Relaxed structures from a DFT study of interstitial P in SiC (F-43m)

They can include metastable forms and reference structures, such as a clean host or a free molecule. Learned potentials proposed many of the starting structures, and made any amorphous part.

A periodic cell (C36PSi36, charge -1), relaxed in HSE06:
73
Lattice="0 -4.3567 8.7134 8.7134 0 4.3567 -4.3567 8.7134 0" pbc="T T T"
P 0.304 -0.342 0.914
C -1.081 3.268 1.086
C 1.151 1.176 1.426
Si -2.178 4.355 2.18
Si 0.007 6.54 2.176
Si 2.261 -0.006 2.313
Si -0.018 2.265 2.282
C 1.098 -1.1 3.342
C -1.106 1.119 3.286
C 3.336 1.1 3.348
C 1.12 3.328 3.306
C -1.079 5.453 3.265
C 3.274 5.458 3.27
C 1.105 7.631 3.28
Si 6.539 2.181 4.338
Si 0.043 4.39 4.35
Si -0.002 0.038 4.353
Si 4.398 0.001 4.399
Si 2.191 2.195 4.37
Si 4.352 4.36 4.362
Si -2.165 6.53 4.372
Si 2.202 6.556 4.376
C 1.093 1.101 5.44
C -1.02 3.259 5.367
C -3.277 5.444 5.408
C 3.281 -1.094 5.459
C 5.476 1.092 5.469
C 3.268 3.276 5.465
C 5.424 5.432 5.467
C 1.105 5.467 5.458
C 3.16 7.545 5.704
Si -0.017 -2.068 6.439
Si -2.087 4.344 6.417
Si 4.358 -2.182 6.55
Si 2.176 0.012 6.529
Si -0.012 2.174 6.53
Si 4.361 2.182 6.544
Si 6.474 0.02 6.635
Si 2.169 4.354 6.552
Si 4.363 6.448 6.659
C -3.146 3.125 7.285
C 1.057 -1.046 7.598
C -1.124 1.112 7.631
C 3.261 1.085 7.614
C 1.067 3.259 7.616
C 5.445 3.265 7.633
C -1.087 5.418 7.591
C 5.391 -1.103 7.652
C 3.238 5.391 7.693
Si -4.062 4.668 7.752
Si 2.04 -2.293 8.648
Si 6.503 -2.176 8.718
Si -0.018 0.027 8.697
Si 4.297 -0.049 8.711
Si -2.257 2.245 8.725
Si 2.154 2.166 8.691
Si 6.521 2.175 8.724
Si 4.345 4.328 8.727
Si -0.028 4.358 8.691
C 7.59 -1.022 9.741
C 5.41 1.028 9.74
C 5.385 -3.264 9.766
C 3.202 -1.131 9.787
C 1.08 1.092 9.799
C 3.234 3.241 9.789
C -1.086 3.287 9.82
Si 4.341 2.107 10.802
Si 2.107 4.36 10.823
Si 4.332 -2.172 10.888
Si 2.179 0.002 10.881
Si 6.51 0.023 10.887
C 7.478 -3.151 11.755
C 5.432 -1.079 11.978

A periodic cell (C36PSi36, charge -3), relaxed in HSE06:
73
Lattice="0 -4.3567 8.7134 8.7134 0 4.3567 -4.3567 8.7134 0" pbc="T T T"
C 1.088 1.118 1.1
C -1.091 3.263 1.113
Si -2.169 4.404 2.13
Si 0.017 6.567 2.138
Si 2.156 0.013 2.193
Si 0.005 2.205 2.193
C -1.077 5.484 3.225
C 3.294 5.476 3.244
C 1.075 -1.08 3.261
C -1.097 1.097 3.275
C 3.22 1.067 3.281
C 1.101 3.299 3.263
C 1.091 7.639 3.262
Si -2.185 2.267 4.29
Si 0.011 4.415 4.332
Si 4.409 4.374 4.298
Si -2.177 6.545 4.334
Si 2.203 6.564 4.342
Si -0.04 -0.004 4.386
Si 4.352 0 4.361
Si 6.539 2.113 4.436
Si 2.172 2.194 4.355
C 3.265 -1.094 5.433
C 1.068 1.094 5.436
C -1.065 3.335 5.409
C 3.281 3.283 5.404
C -3.215 5.413 5.409
C 1.114 5.476 5.421
C 5.471 5.479 5.393
C 3.284 7.645 5.444
C 5.439 1.035 5.498
Si 0.08 -2.249 6.528
Si 4.363 -2.171 6.522
Si 2.164 0.006 6.508
Si 4.353 2.195 6.514
Si 0.054 2.27 6.517
Si -2.145 4.386 6.512
Si 2.216 4.375 6.489
Si 4.373 6.548 6.509
Si 6.539 -0.014 6.564
C 5.448 3.338 7.543
C 1.13 -1.107 7.603
C 5.447 -1.103 7.635
C 3.237 1.101 7.58
C 1.156 3.341 7.595
C -3.264 3.367 7.609
C 3.286 5.44 7.558
C -1.068 5.456 7.622
C -0.837 1.397 7.839
Si 0.011 -4.321 8.718
Si 2.195 -2.166 8.712
Si 6.533 -2.239 8.663
Si -0.02 -0.033 8.67
Si 4.335 0.019 8.684
Si 2.175 2.207 8.7
Si -2.165 2.28 8.722
Si 0.016 4.355 8.706
Si 4.363 4.374 8.684
C 5.226 1.336 9.558
C 7.732 -1.326 9.675
C 5.427 -3.261 9.793
C 3.275 -1.076 9.804
C 1.112 1.095 9.792
C -1.088 3.344 9.842
C 3.224 3.343 9.777
Si 4.299 -2.23 10.883
Si 2.193 0.033 10.876
P 6.483 1.093 10.883
Si 4.322 2.279 10.864
Si 2.156 4.379 10.878
Si 6.819 -0.829 11.174
C 7.617 -3.287 11.982
C 5.32 -1.336 12.084

A periodic cell (C36PSi36, charge -2, net moment 1 μB), relaxed in HSE06:
73
Lattice="0 -4.3567 8.7134 8.7134 0 4.3567 -4.3567 8.7134 0" pbc="T T T"
C 1.089 1.119 1.098
C -1.096 3.262 1.113
Si -2.168 4.407 2.13
Si 0.011 6.563 2.142
Si 2.156 0.016 2.198
Si 0.005 2.203 2.193
C -1.077 5.482 3.228
C 3.287 5.475 3.237
C 1.077 -1.081 3.263
C -1.093 1.094 3.278
C 3.22 1.065 3.283
C 1.102 3.298 3.26
C 1.09 7.64 3.259
Si -2.175 2.278 4.271
Si 0.013 4.412 4.327
Si 4.407 4.372 4.291
Si -2.172 6.544 4.334
Si 2.2 6.564 4.34
Si -0.034 -0.007 4.386
Si 4.351 -0.001 4.359
Si 6.534 2.1 4.448
Si 2.176 2.195 4.35
C 3.267 -1.092 5.437
C 1.077 1.095 5.441
C -1.06 3.325 5.406
C 3.282 3.284 5.403
C -3.207 5.405 5.407
C 1.111 5.477 5.422
C 5.47 5.482 5.392
C 3.283 7.645 5.444
C 5.436 1.029 5.506
Si 0.094 -2.26 6.525
Si 4.366 -2.169 6.527
Si 2.176 0.009 6.518
Si 4.355 2.197 6.516
Si 0.073 2.285 6.509
Si -2.139 4.381 6.515
Si 2.221 4.38 6.488
Si 4.372 6.548 6.511
Si 6.542 -0.018 6.569
C 5.447 3.341 7.54
C 1.133 -1.105 7.6
C 5.451 -1.1 7.645
C 3.25 1.106 7.596
C 1.159 3.346 7.595
C -3.267 3.36 7.609
C 3.288 5.44 7.557
C -1.069 5.457 7.62
C -0.872 1.431 7.798
Si -0.056 -0.039 8.633
Si 0.007 -4.32 8.717
Si 2.198 -2.163 8.711
Si 6.537 -2.246 8.661
Si 4.345 0.023 8.694
Si 2.172 2.207 8.697
Si -2.173 2.296 8.735
Si 0.012 4.361 8.702
Si 4.361 4.375 8.679
C 5.255 1.363 9.583
C 7.737 -1.335 9.677
C 5.424 -3.26 9.792
C 3.279 -1.072 9.807
C 1.089 1.095 9.773
C -1.089 3.347 9.845
C 3.217 3.348 9.776
Si 4.296 -2.235 10.888
Si 2.183 0.035 10.868
P 6.459 1.052 10.898
Si 4.303 2.291 10.871
Si 2.155 4.385 10.882
Si 6.836 -0.861 11.19
C 7.619 -3.284 11.982
C 5.321 -1.347 12.088

A periodic cell (C36PSi36, charge +1), relaxed in HSE06:
73
Lattice="0 -4.3567 8.7134 8.7134 0 4.3567 -4.3567 8.7134 0" pbc="T T T"
C -1.119 3.28 1.119
P 1.169 1.155 1.243
Si -2.221 4.362 2.201
Si 0.014 6.477 2.194
Si 2.158 4.404 2.291
Si 2.333 -0.206 2.405
Si -0.188 2.326 2.4
C 1.061 -1.158 3.346
C -1.163 1.065 3.328
C 1.067 3.309 3.341
C -1.107 5.421 3.29
C 3.275 5.47 3.323
C 1.083 7.597 3.281
C 3.304 1.058 3.36
Si -0.036 -0.012 4.376
Si 4.383 -0.032 4.408
Si 2.168 2.188 4.373
Si 6.538 2.159 4.4
Si 4.354 4.346 4.388
Si -0.021 4.364 4.408
Si -2.204 6.473 4.397
Si 2.193 6.54 4.373
C 3.245 -1.121 5.443
C 1.051 1.123 5.406
C -1.121 3.21 5.414
C -3.312 5.391 5.45
C 1.125 5.434 5.427
C 5.45 1.067 5.479
C 3.261 3.251 5.46
C 5.423 5.447 5.471
C 3.28 7.649 5.466
Si -0.105 -2.203 6.444
Si 2.145 0.062 6.452
Si -0.031 2.169 6.54
Si 4.338 2.157 6.548
Si -2.213 4.26 6.467
Si 2.167 4.332 6.544
Si 0.053 6.509 6.473
Si 6.518 -0.009 6.562
Si 4.34 6.523 6.558
C 0.92 -1.019 7.402
C -1.028 5.29 7.424
C 5.413 -1.121 7.615
C -1.109 1.075 7.634
C 3.227 1.065 7.621
C -3.277 3.213 7.597
C 1.064 3.248 7.63
C 5.416 3.243 7.633
C 3.236 5.43 7.627
Si 2.351 -1.986 7.868
Si 6.482 -2.199 8.697
Si 4.301 -0.054 8.718
Si -0.015 -0.023 8.712
Si 6.463 2.136 8.744
Si -2.196 2.15 8.728
Si 2.153 2.156 8.71
Si -0.033 4.335 8.714
Si 4.313 4.325 8.704
C 2.342 -2.012 9.578
C 5.393 -3.277 9.803
C 7.543 -1.103 9.761
C 1.098 1.039 9.809
C 5.391 1.041 9.815
C -1.075 3.211 9.824
C 3.233 3.241 9.804
C 3.323 -1.057 10.071
Si 6.51 -0.02 10.905
Si 4.324 2.14 10.882
Si 2.128 4.329 10.87
Si 4.415 -2.213 11.016
C 7.57 -3.277 11.945
C 5.48 -1.1 12.051
Si 4.275 4.277 12.918

A periodic cell (C36PSi36, charge +5), relaxed in DD-RSH-CAM:
73
Lattice="0 -4.3567 8.7134 8.7134 0 4.3567 -4.3567 8.7134 0" pbc="T T T"
P -0.003 0.007 0.211
C 1.06 1.063 1.121
C -1.077 3.259 1.097
Si 2.191 -0.02 2.24
Si -0.028 2.195 2.235
Si 2.155 4.332 2.204
Si -2.165 4.359 2.179
Si -0.029 6.522 2.209
C 1.079 -1.099 3.315
C -1.097 1.096 3.308
C 3.253 1.091 3.296
C 1.082 3.255 3.29
C -1.106 5.431 3.302
C 3.244 5.405 3.322
C 1.048 7.6 3.323
Si 0.009 0.027 4.387
Si 4.318 0.001 4.397
Si -2.174 2.181 4.39
Si 2.172 2.179 4.388
Si 6.495 2.212 4.42
Si 4.359 4.325 4.402
Si 0.02 4.362 4.37
Si 2.166 6.522 4.38
Si -2.143 6.567 4.361
C 3.253 -1.099 5.501
C 1.093 1.092 5.481
C 5.449 1.072 5.457
C -1.063 3.255 5.472
C 3.268 3.258 5.475
C -3.293 5.414 5.502
C 1.094 5.455 5.473
C 5.439 5.454 5.458
C 3.283 7.656 5.468
Si 4.352 2.164 6.541
Si 2.169 4.349 6.535
Si 4.386 -2.159 6.561
Si 0.031 -1.966 6.57
Si 2.194 0.033 6.566
Si 6.519 0.031 6.593
Si 0.029 2.171 6.573
Si -1.961 4.385 6.57
Si 4.384 6.54 6.562
C -1.095 1.105 7.645
C 5.469 3.247 7.613
C 3.248 5.474 7.61
C 5.461 -1.088 7.655
C 1.114 -1.048 7.685
C 3.288 1.102 7.666
C -3.343 3.347 7.683
C 1.105 3.281 7.665
C -1.051 5.476 7.682
Si 4.36 4.36 8.512
Si 2.188 -2.166 8.747
Si 6.536 -2.171 8.74
Si 4.351 -0.019 8.734
Si 2.15 2.148 8.711
Si 0 0.033 8.76
Si -2.141 2.146 8.773
Si 0.011 4.348 8.753
C 5.434 -3.246 9.832
C 3.257 -1.095 9.836
C 7.614 -1.073 9.826
C 5.458 1.075 9.829
C -1.105 3.275 9.826
C 1.093 1.108 9.851
C 3.302 3.303 9.86
Si 4.33 -2.171 10.932
Si 6.537 0.001 10.935
Si 4.328 1.97 10.928
Si 1.971 4.335 10.932
Si 4.364 4.354 10.876
C 7.701 -3.343 12.028
C 5.454 -1.104 11.999

A periodic cell (C36PSi36, charge +4, net moment 1 μB), relaxed in DD-RSH-CAM:
73
Lattice="0 -4.3567 8.7134 8.7134 0 4.3567 -4.3567 8.7134 0" pbc="T T T"
P 0.006 -0.002 0.217
C 1.066 1.065 1.127
C -1.078 3.261 1.098
Si 2.191 -0.018 2.233
Si -0.026 2.197 2.23
Si 2.155 4.332 2.205
Si -2.167 4.36 2.178
Si -0.03 6.52 2.204
C 1.078 -1.095 3.311
C -1.094 1.096 3.304
C 3.256 1.089 3.296
C 1.081 3.256 3.295
C -1.105 5.431 3.304
C 3.243 5.402 3.327
C 1.048 7.596 3.325
Si 0.009 0.028 4.389
Si 4.323 0.002 4.401
Si -2.173 2.18 4.392
Si 2.175 2.178 4.39
Si 6.503 2.208 4.418
Si 4.361 4.324 4.405
Si 0.018 4.363 4.377
Si 2.172 6.526 4.388
Si -2.152 6.564 4.364
C 3.252 -1.1 5.496
C 1.094 1.093 5.48
C 5.452 1.073 5.458
C -1.068 3.254 5.474
C 3.267 3.258 5.475
C -3.29 5.42 5.501
C 5.439 5.448 5.458
C 1.094 5.457 5.475
C 3.287 7.65 5.477
Si 4.352 2.165 6.538
Si 2.17 4.349 6.535
Si 4.382 -2.158 6.56
Si 0.038 -1.964 6.555
Si 2.194 0.031 6.563
Si 6.522 0.027 6.588
Si 0.025 2.171 6.57
Si -1.97 4.397 6.56
Si 4.385 6.536 6.559
C -1.098 1.108 7.646
C 5.468 3.246 7.613
C 3.246 5.473 7.613
C 5.461 -1.088 7.654
C 1.114 -1.045 7.685
C 3.288 1.1 7.666
C -3.341 3.344 7.68
C 1.105 3.279 7.663
C -1.054 5.478 7.685
Si 4.361 4.362 8.517
Si 6.537 -2.17 8.746
Si 4.351 -0.02 8.739
Si 2.155 2.153 8.719
Si 2.182 -2.167 8.751
Si -0.002 0.034 8.761
Si -2.148 2.149 8.778
Si 0.011 4.349 8.755
C 5.434 -3.247 9.831
C 3.255 -1.097 9.837
C 7.612 -1.067 9.822
C 5.458 1.075 9.827
C -1.102 3.276 9.825
C 1.094 1.107 9.85
C 3.293 3.295 9.862
Si 4.334 -2.171 10.93
Si 6.537 0.004 10.931
Si 4.316 1.971 10.919
Si 1.972 4.324 10.92
Si 4.353 4.362 10.876
C 7.702 -3.34 12.031
C 5.458 -1.104 11.999

A periodic cell (C36PSi36, charge +3), relaxed in DD-RSH-CAM:
73
Lattice="0 -4.3567 8.7134 8.7134 0 4.3567 -4.3567 8.7134 0" pbc="T T T"
P -3.915 8.27 0.541
C 1.115 1.09 1.136
C -1.081 3.26 1.093
Si -0.013 2.193 2.192
Si -2.171 4.337 2.192
Si 2.157 4.335 2.196
Si -0.013 6.532 2.216
Si 2.217 -0.023 2.25
C 1.083 -1.105 3.332
C -1.085 1.104 3.268
C 3.274 1.098 3.315
C 1.085 3.256 3.282
C -1.11 5.437 3.311
C 3.25 5.411 3.313
C 1.063 7.63 3.306
Si 0.006 0.044 4.363
Si 4.34 0.011 4.404
Si -2.168 2.174 4.37
Si 2.176 2.185 4.387
Si 6.528 2.188 4.375
Si 4.362 4.321 4.396
Si 0.023 4.359 4.367
Si 2.174 6.542 4.37
Si -2.165 6.559 4.394
C 3.256 -1.09 5.495
C 1.089 1.101 5.473
C 5.456 1.092 5.461
C -1.061 3.247 5.455
C 3.262 3.266 5.475
C -3.326 5.405 5.548
C 5.441 5.407 5.475
C 1.099 5.456 5.462
C 3.26 7.599 5.494
Si 4.378 -2.16 6.547
Si -0.057 -1.947 6.519
Si 4.356 2.18 6.544
Si -1.996 4.371 6.536
Si 2.178 4.357 6.546
Si 2.181 0.034 6.561
Si 6.533 0.025 6.553
Si 0.02 2.171 6.574
Si 4.388 6.503 6.586
C 1.082 -1.054 7.647
C 5.451 -1.077 7.628
C -3.27 3.27 7.606
C 5.456 3.254 7.644
C -1.079 5.469 7.648
C -1.1 1.107 7.654
C 3.274 1.117 7.666
C 1.1 3.284 7.662
C 3.251 5.444 7.661
Si 4.356 4.35 8.62
Si 2.163 -2.165 8.72
Si 6.519 -2.153 8.724
Si 4.346 -0.014 8.719
Si 2.15 2.174 8.739
Si -0.014 4.356 8.727
Si -0.007 0.026 8.751
Si -2.155 2.152 8.82
C 5.368 -3.221 9.771
C 3.244 -1.087 9.811
C 7.586 -1.003 9.765
C 1.09 1.105 9.85
C 5.45 1.079 9.806
C -1.065 3.274 9.837
C 3.297 3.322 9.92
Si 4.318 -2.156 10.917
Si 6.521 0.019 10.928
Si 4.331 1.993 10.907
Si 1.947 4.419 10.887
Si 4.306 4.406 11.105
C 7.534 -3.172 11.825
C 5.441 -1.092 11.992

A periodic cell (C36PSi36, charge +2, net moment 1 μB), relaxed in DD-RSH-CAM:
73
Lattice="0 -4.3567 8.7134 8.7134 0 4.3567 -4.3567 8.7134 0" pbc="T T T"
C -1.122 3.283 1.117
P 1.221 1.209 1.224
Si -2.225 4.365 2.204
Si 0.016 6.473 2.195
Si 2.166 4.409 2.296
Si 2.347 -0.202 2.386
Si -0.186 2.338 2.388
C 1.072 -1.143 3.336
C -1.15 1.067 3.316
C 1.077 3.303 3.343
C -1.105 5.422 3.294
C 3.274 5.474 3.334
C 1.077 7.597 3.287
C 3.305 1.058 3.357
Si -0.031 -0.008 4.371
Si 4.386 -0.027 4.415
Si 2.171 2.181 4.383
Si 6.534 2.163 4.403
Si 4.355 4.347 4.397
Si -0.012 4.365 4.404
Si -2.202 6.477 4.396
Si 2.191 6.544 4.379
C 1.058 1.107 5.421
C -1.102 3.201 5.405
C 1.12 5.437 5.439
C 3.245 -1.123 5.461
C 5.449 1.071 5.482
C 3.261 3.247 5.468
C -3.311 5.394 5.454
C 5.424 5.449 5.474
C 3.287 7.663 5.471
Si -0.143 -2.203 6.412
Si -2.209 4.228 6.437
Si 2.151 0.048 6.459
Si -0.021 2.163 6.542
Si 2.171 4.334 6.547
Si 0.042 6.513 6.476
Si 6.514 -0.003 6.561
Si 4.337 2.15 6.554
Si 4.347 6.527 6.557
C 0.903 -1.033 7.388
C -1.041 5.28 7.418
C 5.389 -1.117 7.622
C 3.227 1.038 7.638
C -1.103 1.075 7.635
C -3.27 3.215 7.599
C 1.069 3.248 7.63
C 5.415 3.243 7.637
C 3.237 5.439 7.627
Si 2.112 -2.223 7.876
Si 6.472 -2.198 8.692
Si -0.018 -0.019 8.723
Si -2.193 2.145 8.731
Si 2.153 2.149 8.718
Si 6.478 2.14 8.735
Si -0.022 4.326 8.721
Si 4.309 4.325 8.704
Si 4.34 -0.018 8.753
C 2.387 -1.905 9.523
C 7.529 -1.093 9.744
C 5.391 -3.276 9.803
C 1.101 1.034 9.814
C 5.413 1.065 9.824
C -1.068 3.205 9.819
C 3.233 3.241 9.806
C 3.366 -1.018 10.069
Si 6.513 -0.014 10.91
Si 4.322 2.143 10.889
Si 2.121 4.325 10.87
Si 4.424 -2.208 11.018
C 7.563 -3.274 11.941
C 5.483 -1.095 12.054
Si 4.27 4.278 12.903

A periodic cell (C36PSi36, charge +1), relaxed in DD-RSH-CAM:
73
Lattice="0 -4.3567 8.7134 8.7134 0 4.3567 -4.3567 8.7134 0" pbc="T T T"
C -1.109 3.269 1.106
P 1.142 1.104 1.257
Si 2.072 4.284 2.18
Si -2.208 4.358 2.187
Si 0.029 6.478 2.185
Si 2.348 -0.216 2.386
Si -0.184 2.31 2.409
C 1.072 -1.163 3.339
C -1.179 1.071 3.349
C 3.312 1.071 3.326
C -1.1 5.425 3.285
C 3.231 5.401 3.27
C 1.095 7.597 3.272
C 1.032 3.312 3.406
Si -0.028 -0.009 4.368
Si 4.402 -0.019 4.389
Si 2.164 2.194 4.367
Si 6.54 2.161 4.378
Si 4.34 4.334 4.357
Si -0.037 4.369 4.437
Si -2.191 6.476 4.398
Si 2.18 6.502 4.355
C 3.272 -1.109 5.436
C 1.06 1.121 5.395
C 5.462 1.073 5.466
C -1.134 3.241 5.471
C 3.267 3.25 5.454
C -3.292 5.392 5.453
C 1.099 5.438 5.455
C 5.425 5.43 5.451
C 3.263 7.615 5.458
Si 2.165 0.066 6.415
Si -0.051 -2.201 6.452
Si -0.025 2.16 6.54
Si 4.355 2.168 6.533
Si -2.221 4.302 6.524
Si 2.172 4.333 6.538
Si 0.044 6.53 6.495
Si 4.351 6.51 6.544
Si 6.531 -0.005 6.552
C 1.019 -0.999 7.384
C 5.436 -1.105 7.612
C -1.098 1.053 7.628
C 3.241 1.072 7.595
C -3.285 3.193 7.602
C 1.069 3.249 7.618
C 5.43 3.247 7.632
C -1.062 5.396 7.554
C 3.251 5.425 7.623
Si 2.317 -1.949 8.186
Si 6.511 -2.2 8.696
Si 0.028 -0.043 8.716
Si 4.338 -0.019 8.672
Si -2.186 2.133 8.72
Si 2.164 2.16 8.703
Si -0.005 4.326 8.725
Si 4.333 4.325 8.707
Si 6.462 2.15 8.766
C 5.442 -3.308 9.791
C 1.887 -1.683 9.825
C 3.351 -1.161 9.845
C 7.574 -1.108 9.775
C 5.387 1.03 9.816
C 1.096 1.069 9.785
C -1.059 3.198 9.813
C 3.256 3.231 9.796
Si 4.423 -2.237 10.93
Si 6.517 -0.029 10.899
Si 4.308 2.111 10.887
Si 2.161 4.317 10.865
C 7.595 -3.275 11.941
C 5.458 -1.116 12.008
Si 4.26 4.249 12.926

A periodic cell (C36PSi36, net moment 1 μB), relaxed in DD-RSH-CAM:
73
Lattice="0 -4.3567 8.7134 8.7134 0 4.3567 -4.3567 8.7134 0" pbc="T T T"
C -1.104 3.265 1.119
P 1.194 1.167 1.227
Si 2.142 4.322 2.217
Si -2.209 4.352 2.192
Si 0.029 6.473 2.188
Si 2.338 -0.204 2.378
Si -0.166 2.3 2.398
C 1.065 -1.154 3.336
C -1.174 1.069 3.343
C 3.31 1.057 3.347
C -1.101 5.418 3.284
C 3.249 5.451 3.311
C 1.089 7.594 3.28
C 1.06 3.304 3.368
Si -0.036 -0.012 4.372
Si 4.388 -0.034 4.397
Si 2.168 2.188 4.365
Si 6.549 2.156 4.397
Si 4.346 4.341 4.37
Si -0.018 4.362 4.415
Si -2.198 6.476 4.388
Si 2.19 6.529 4.371
C 3.254 -1.12 5.43
C 1.055 1.123 5.4
C -1.123 3.229 5.44
C -3.305 5.385 5.441
C 1.108 5.44 5.444
C 5.454 1.065 5.475
C 3.264 3.246 5.457
C 5.426 5.436 5.463
C 3.272 7.641 5.469
Si -0.102 -2.211 6.424
Si 2.148 0.047 6.436
Si -0.028 2.162 6.543
Si 4.342 2.153 6.546
Si -2.213 4.282 6.5
Si 2.167 4.332 6.537
Si 0.027 6.519 6.495
Si 6.521 -0.009 6.565
Si 4.345 6.52 6.55
C 0.912 -1.018 7.335
C -1.06 5.342 7.501
C 5.417 -1.118 7.61
C -1.094 1.057 7.638
C 3.23 1.057 7.618
C -3.277 3.204 7.602
C 5.424 3.238 7.631
C 1.067 3.25 7.622
C 3.242 5.425 7.622
Si 2.298 -1.947 7.994
Si 6.481 -2.204 8.688
Si 0.035 -0.059 8.719
Si 4.315 -0.059 8.722
Si -2.184 2.139 8.723
Si 2.16 2.158 8.707
Si -0.027 4.329 8.718
Si 4.322 4.318 8.7
Si 6.466 2.144 8.76
C 2.052 -1.701 9.67
C 7.537 -1.112 9.749
C 5.413 -3.3 9.8
C 5.397 1.04 9.824
C 1.107 1.059 9.797
C -1.061 3.196 9.82
C 3.248 3.233 9.801
C 3.391 -1.077 10.048
Si 6.517 -0.027 10.907
Si 4.315 2.124 10.894
Si 2.143 4.314 10.87
Si 4.429 -2.222 10.995
C 7.579 -3.285 11.94
C 5.488 -1.111 12.047
Si 4.282 4.272 12.93

A periodic cell (C36PSi36, charge -1), relaxed in DD-RSH-CAM:
73
Lattice="0 -4.3567 8.7134 8.7134 0 4.3567 -4.3567 8.7134 0" pbc="T T T"
P 0.301 -0.342 0.914
C -1.079 3.268 1.086
C 1.151 1.176 1.423
Si -2.178 4.355 2.18
Si 0.007 6.541 2.177
Si 2.261 -0.005 2.313
Si -0.017 2.265 2.282
C 1.097 -1.099 3.341
C -1.105 1.119 3.285
C 3.335 1.1 3.347
C 1.12 3.328 3.305
C -1.08 5.453 3.265
C 3.275 5.458 3.271
C 1.105 7.632 3.28
Si 6.539 2.181 4.34
Si 0.044 4.39 4.349
Si -0.002 0.039 4.353
Si 4.397 0 4.399
Si 2.19 2.194 4.37
Si 4.352 4.359 4.362
Si -2.166 6.53 4.372
Si 2.202 6.556 4.375
C 1.093 1.1 5.44
C -1.019 3.259 5.367
C -3.279 5.443 5.41
C 3.279 -1.095 5.459
C 5.476 1.091 5.469
C 3.268 3.275 5.465
C 5.424 5.432 5.467
C 1.105 5.467 5.458
C 3.159 7.544 5.705
Si -0.019 -2.066 6.437
Si -2.086 4.343 6.415
Si 4.357 -2.182 6.55
Si 2.176 0.012 6.529
Si -0.01 2.173 6.53
Si 4.361 2.181 6.544
Si 6.473 0.02 6.636
Si 2.169 4.353 6.552
Si 4.363 6.447 6.66
C -3.143 3.125 7.286
C 1.056 -1.048 7.598
C -1.124 1.113 7.631
C 3.261 1.084 7.614
C 1.067 3.26 7.617
C 5.445 3.265 7.633
C -1.088 5.417 7.59
C 5.39 -1.103 7.652
C 3.238 5.391 7.693
Si -4.066 4.665 7.751
Si 2.045 -2.289 8.649
Si 6.502 -2.175 8.718
Si -0.018 0.028 8.697
Si 4.298 -0.048 8.711
Si -2.256 2.245 8.727
Si 2.155 2.166 8.691
Si 6.521 2.174 8.723
Si 4.345 4.327 8.727
Si -0.027 4.359 8.691
C 7.589 -1.021 9.74
C 5.41 1.029 9.74
C 5.385 -3.264 9.766
C 3.204 -1.129 9.789
C 1.081 1.092 9.8
C 3.235 3.241 9.79
C -1.086 3.288 9.82
Si 4.342 2.108 10.803
Si 2.107 4.36 10.823
Si 4.333 -2.173 10.89
Si 2.18 0.003 10.882
Si 6.51 0.024 10.888
C 7.477 -3.149 11.755
C 5.433 -1.079 11.979

A periodic cell (C36PSi36, charge -3), relaxed in DD-RSH-CAM:
73
Lattice="0 -4.3567 8.7134 8.7134 0 4.3567 -4.3567 8.7134 0" pbc="T T T"
C 1.088 1.118 1.099
C -1.093 3.263 1.111
Si -2.169 4.404 2.13
Si 0.016 6.568 2.138
Si 2.156 0.013 2.192
Si 0.005 2.205 2.191
C -1.077 5.483 3.226
C 3.292 5.475 3.244
C 1.077 -1.08 3.26
C -1.097 1.096 3.275
C 3.22 1.067 3.28
C 1.1 3.298 3.263
C 1.091 7.639 3.262
Si -2.184 2.268 4.286
Si 0.011 4.414 4.334
Si 4.406 4.374 4.3
Si -2.175 6.545 4.334
Si 2.202 6.564 4.343
Si -0.037 -0.003 4.384
Si 4.352 0 4.362
Si 6.536 2.11 4.439
Si 2.172 2.194 4.355
C 3.266 -1.095 5.434
C 1.069 1.092 5.437
C -1.066 3.332 5.411
C 3.28 3.282 5.405
C -3.213 5.412 5.408
C 1.114 5.475 5.422
C 5.472 5.477 5.393
C 3.285 7.645 5.443
C 5.438 1.034 5.499
Si 0.084 -2.251 6.525
Si 4.364 -2.17 6.522
Si 2.167 0.007 6.509
Si 4.354 2.195 6.515
Si 0.057 2.271 6.516
Si -2.144 4.387 6.512
Si 2.216 4.375 6.489
Si 4.374 6.548 6.508
Si 6.539 -0.015 6.563
C 5.448 3.338 7.544
C 1.129 -1.106 7.602
C 5.448 -1.102 7.637
C 3.239 1.101 7.584
C 1.155 3.341 7.595
C -3.264 3.366 7.607
C 3.286 5.441 7.558
C -1.068 5.457 7.622
C -0.84 1.395 7.836
Si 0.011 -4.32 8.717
Si 2.195 -2.164 8.712
Si 6.534 -2.239 8.663
Si -0.019 -0.033 8.671
Si 4.337 0.018 8.686
Si 2.175 2.208 8.701
Si -2.166 2.281 8.724
Si 0.016 4.356 8.707
Si 4.363 4.375 8.684
C 5.228 1.34 9.56
C 7.734 -1.325 9.675
C 5.427 -3.26 9.794
C 3.275 -1.075 9.805
C 1.11 1.096 9.791
C -1.088 3.344 9.841
C 3.224 3.345 9.777
Si 4.298 -2.23 10.883
Si 2.191 0.033 10.875
P 6.48 1.089 10.884
Si 4.317 2.281 10.865
Si 2.156 4.379 10.878
Si 6.814 -0.833 11.17
C 7.617 -3.284 11.98
C 5.319 -1.336 12.085
